Relaxed structures: Sr2TiO4

In Sr2TiO4, one Ti atom in 5 was replaced by Co, Cu or Ru. All runs used one cell of 35 atoms, in which the atoms and the lattice relaxed.

Co substituting for Ti in Sr2TiO4 (I4/mmm), 1 in 5, spin-polarized, relaxed in r2SCAN (VASP):
{"group": "I4/m", "cell": {"a": 8.641, "c": 12.583}, "sites": [["Co", "2a", 0, 0, 0], ["O", "4c", 0, 0.5, 0], ["O", "4e", 0, 0, 0.1535], ["O", "8h", 0.0975, 0.7992, 0.5], ["O", "8h", 0.0984, 0.8054, 0], ["O", "16i", 0.1023, 0.2991, 0.3419], ["Sr", "4e", 0, 0, 0.3542], ["Sr", "16i", 0.0985, 0.2974, 0.1443], ["Ti", "8h", 0.1031, 0.3007, 0.5]]}

Co substituting for Ti in Sr2TiO4 (I4/mmm), 1 in 5, spin-polarized, relaxed in PBEsol (VASP):
{"group": "I4/m", "cell": {"a": 8.593, "c": 12.497}, "sites": [["Co", "2a", 0, 0, 0], ["O", "4c", 0, 0.5, 0], ["O", "4e", 0, 0, 0.154], ["O", "8h", 0.0971, 0.7991, 0.5], ["O", "8h", 0.0983, 0.8059, 0], ["O", "16i", 0.1025, 0.299, 0.3413], ["Sr", "4e", 0, 0, 0.3542], ["Sr", "16i", 0.0987, 0.2978, 0.1443], ["Ti", "8h", 0.1037, 0.3008, 0.5]]}

Cu substituting for Ti in Sr2TiO4 (I4/mmm), 1 in 5, spin-polarized, relaxed in r2SCAN (VASP):
{"group": "I4/m", "cell": {"a": 8.634, "c": 12.713}, "sites": [["Cu", "2a", 0, 0, 0], ["O", "4c", 0, 0.5, 0], ["O", "4e", 0, 0, 0.1686], ["O", "8h", 0.0974, 0.8061, 0], ["O", "8h", 0.0979, 0.7979, 0.5], ["O", "16i", 0.1034, 0.3005, 0.3438], ["Sr", "4e", 0, 0, 0.3567], ["Sr", "16i", 0.0976, 0.2939, 0.1458], ["Ti", "8h", 0.0999, 0.3013, 0.5]]}

Cu substituting for Ti in Sr2TiO4 (I4/mmm), 1 in 5, spin-polarized, relaxed in PBEsol (VASP):
{"group": "I4/m", "cell": {"a": 8.59, "c": 12.622}, "sites": [["Cu", "2a", 0, 0, 0], ["O", "4c", 0, 0.5, 0], ["O", "4e", 0, 0, 0.1689], ["O", "8h", 0.0976, 0.7978, 0.5], ["O", "8h", 0.0978, 0.8057, 0], ["O", "16i", 0.1036, 0.3002, 0.3431], ["Sr", "4e", 0, 0, 0.3568], ["Sr", "16i", 0.0977, 0.2941, 0.1458], ["Ti", "8h", 0.1004, 0.3014, 0.5]]}

Ru substituting for Ti in Sr2TiO4 (I4/mmm), 1 in 5, spin-polarized, relaxed in r2SCAN (VASP):
{"group": "I4/m", "cell": {"a": 8.739, "c": 12.565}, "sites": [["O", "4c", 0, 0.5, 0], ["O", "4e", 0, 0, 0.1571], ["O", "8h", 0.0983, 0.8007, 0.5], ["O", "8h", 0.1028, 0.7973, 0], ["O", "16i", 0.099, 0.2993, 0.3413], ["Ru", "2a", 0, 0, 0], ["Sr", "4e", 0, 0, 0.3557], ["Sr", "16i", 0.1008, 0.302, 0.1444], ["Ti", "8h", 0.1004, 0.2999, 0.5]]}

Ru substituting for Ti in Sr2TiO4 (I4/mmm), 1 in 5, spin-polarized, relaxed in PBEsol (VASP):
{"group": "I4/m", "cell": {"a": 8.69, "c": 12.475}, "sites": [["O", "4c", 0, 0.5, 0], ["O", "4e", 0, 0, 0.1576], ["O", "8h", 0.098, 0.8006, 0.5], ["O", "8h", 0.1025, 0.7981, 0], ["O", "16i", 0.0994, 0.2995, 0.3407], ["Ru", "2a", 0, 0, 0], ["Sr", "4e", 0, 0, 0.3559], ["Sr", "16i", 0.1009, 0.3023, 0.1442], ["Ti", "8h", 0.1009, 0.3001, 0.5]]}
